Relaxed structures: Ca5GaGe2

In Ca5GaGe2, one Ge atom in 8 was replaced by Si, In or Sb. All runs used one cell of 32 atoms, in which the atoms and the lattice relaxed.

Ca5GaGe2 (I4/mcm), relaxed in r2SCAN:
{"group": "I4/mcm", "cell": {"a": 7.756, "c": 14.951}, "sites": [["Ca", "4c", 0, 0, 0], ["Ca", "16l", 0.1775, 0.3225, 0.1399], ["Ga", "4a", 0, 0, 0.25], ["Ge", "8h", 0.1157, 0.3843, 0.5]]}

Ca5GaGe2 (I4/mcm), relaxed in PBEsol:
{"group": "I4/mcm", "cell": {"a": 7.682, "c": 14.772}, "sites": [["Ca", "4c", 0, 0, 0], ["Ca", "16l", 0.1763, 0.3237, 0.141], ["Ga", "4a", 0, 0, 0.25], ["Ge", "8h", 0.1168, 0.3832, 0.5]]}

Si substituting for Ge in Ca5GaGe2 (I4/mcm), 1 in 8, relaxed in r2SCAN:
{"group": "Cmm2", "cell": {"a": 10.964, "b": 14.954, "c": 10.956}, "sites": [["Ca", "4d", 0.2495, 0.5, 0.9996], ["Ca", "4d", 0.25, 0.5, 0.5003], ["Ca", "4e", 0, 0.1399, 0.9277], ["Ca", "4e", 0, 0.14, 0.5726], ["Ca", "4e", 0, 0.3602, 0.4277], ["Ca", "4e", 0, 0.3607, 0.0715], ["Ca", "8f", 0.1776, 0.14, 0.2499], ["Ca", "8f", 0.1776, 0.3598, 0.7505], ["Ga", "4c", 0.25, 0.25, 0], ["Ga", "4c", 0.25, 0.25, 0.5002], ["Ge", "2a", 0, 0, 0.1342], ["Ge", "2a", 0, 0, 0.3658], ["Ge", "2b", 0, 0.5, 0.6366], ["Ge", "4d", 0.1158, 0, 0.75], ["Ge", "4d", 0.1158, 0.5, 0.2501], ["Si", "2b", 0, 0.5, 0.8624]]}

Si substituting for Ge in Ca5GaGe2 (I4/mcm), 1 in 8, relaxed in PBEsol:
{"group": "Cmm2", "cell": {"a": 10.86, "b": 14.767, "c": 10.853}, "sites": [["Ca", "4d", 0.2494, 0.5, 0.9996], ["Ca", "4d", 0.25, 0.5, 0.5003], ["Ca", "4e", 0, 0.1409, 0.9266], ["Ca", "4e", 0, 0.1411, 0.5737], ["Ca", "4e", 0, 0.3592, 0.4266], ["Ca", "4e", 0, 0.3598, 0.0722], ["Ca", "8f", 0.1763, 0.3589, 0.7506], ["Ca", "8f", 0.1765, 0.141, 0.2499], ["Ga", "4c", 0.25, 0.25, 0], ["Ga", "4c", 0.25, 0.25, 0.5002], ["Ge", "2a", 0, 0, 0.1332], ["Ge", "2a", 0, 0, 0.3669], ["Ge", "2b", 0, 0.5, 0.6355], ["Ge", "4d", 0.1168, 0, 0.75], ["Ge", "4d", 0.1168, 0.5, 0.2501], ["Si", "2b", 0, 0.5, 0.8635]]}

In substituting for Ge in Ca5GaGe2 (I4/mcm), 1 in 8, relaxed in r2SCAN:
{"group": "Cmm2", "cell": {"a": 11.024, "b": 14.956, "c": 11.082}, "sites": [["Ca", "4d", 0.2443, 0, 0.0043], ["Ca", "4d", 0.2492, 0.5, 0.4993], ["Ca", "4e", 0, 0.1395, 0.5708], ["Ca", "4e", 0, 0.1407, 0.9252], ["Ca", "4e", 0, 0.3558, 0.0836], ["Ca", "4e", 0, 0.3608, 0.4269], ["Ca", "8f", 0.1774, 0.1397, 0.2522], ["Ca", "8f", 0.1832, 0.3571, 0.7444], ["Ga", "4c", 0.25, 0.25, 0.4992], ["Ga", "4c", 0.25, 0.25, 0.9979], ["Ge", "2a", 0, 0, 0.1354], ["Ge", "2a", 0, 0, 0.3657], ["Ge", "2b", 0, 0.5, 0.6301], ["Ge", "4d", 0.1159, 0, 0.7495], ["Ge", "4d", 0.1159, 0.5, 0.25], ["In", "2b", 0, 0.5, 0.8689]]}

In substituting for Ge in Ca5GaGe2 (I4/mcm), 1 in 8, relaxed in PBEsol:
{"group": "Cmm2", "cell": {"a": 10.914, "b": 14.776, "c": 10.976}, "sites": [["Ca", "4d", 0.2445, 0, 0.0041], ["Ca", "4d", 0.2491, 0.5, 0.4993], ["Ca", "4e", 0, 0.1405, 0.572], ["Ca", "4e", 0, 0.1417, 0.9238], ["Ca", "4e", 0, 0.3543, 0.0847], ["Ca", "4e", 0, 0.3596, 0.4261], ["Ca", "8f", 0.1764, 0.1407, 0.252], ["Ca", "8f", 0.1814, 0.3562, 0.7446], ["Ga", "4c", 0.25, 0.25, 0.4989], ["Ga", "4c", 0.25, 0.25, 0.9982], ["Ge", "2a", 0, 0, 0.1345], ["Ge", "2a", 0, 0, 0.3667], ["Ge", "2b", 0, 0.5, 0.6292], ["Ge", "4d", 0.1166, 0.5, 0.2499], ["Ge", "4d", 0.117, 0, 0.7494], ["In", "2b", 0, 0.5, 0.8707]]}

Sb substituting for Ge in Ca5GaGe2 (I4/mcm), 1 in 8, relaxed in r2SCAN:
{"group": "Cmm2", "cell": {"a": 10.972, "b": 15.121, "c": 10.963}, "sites": [["Ca", "4d", 0.2448, 0, 0.0036], ["Ca", "4d", 0.2487, 0, 0.4987], ["Ca", "4e", 0, 0.1396, 0.572], ["Ca", "4e", 0, 0.1406, 0.926], ["Ca", "4e", 0, 0.3547, 0.0816], ["Ca", "4e", 0, 0.3585, 0.4272], ["Ca", "8f", 0.1775, 0.1401, 0.251], ["Ca", "8f", 0.1805, 0.3583, 0.7459], ["Ga", "4c", 0.25, 0.25, 0.4984], ["Ga", "4c", 0.25, 0.25, 0.9995], ["Ge", "2a", 0, 0, 0.1347], ["Ge", "2a", 0, 0, 0.3662], ["Ge", "2b", 0, 0.5, 0.6257], ["Ge", "4d", 0.116, 0.5, 0.2505], ["Ge", "4d", 0.1164, 0, 0.75], ["Sb", "2b", 0, 0.5, 0.8707]]}

Sb substituting for Ge in Ca5GaGe2 (I4/mcm), 1 in 8, relaxed in PBEsol:
{"group": "Cmm2", "cell": {"a": 10.87, "b": 14.932, "c": 10.858}, "sites": [["Ca", "4d", 0.2445, 0, 0.0035], ["Ca", "4d", 0.2485, 0, 0.4987], ["Ca", "4e", 0, 0.1408, 0.5731], ["Ca", "4e", 0, 0.1417, 0.9248], ["Ca", "4e", 0, 0.3537, 0.0827], ["Ca", "4e", 0, 0.3575, 0.4261], ["Ca", "8f", 0.1764, 0.1412, 0.2509], ["Ca", "8f", 0.1792, 0.3575, 0.746], ["Ga", "4c", 0.25, 0.25, 0.4982], ["Ga", "4c", 0.25, 0.25, 0.9995], ["Ge", "2a", 0, 0, 0.1337], ["Ge", "2a", 0, 0, 0.3672], ["Ge", "2b", 0, 0.5, 0.6249], ["Ge", "4d", 0.117, 0.5, 0.2504], ["Ge", "4d", 0.1174, 0, 0.7499], ["Sb", "2b", 0, 0.5, 0.8722]]}
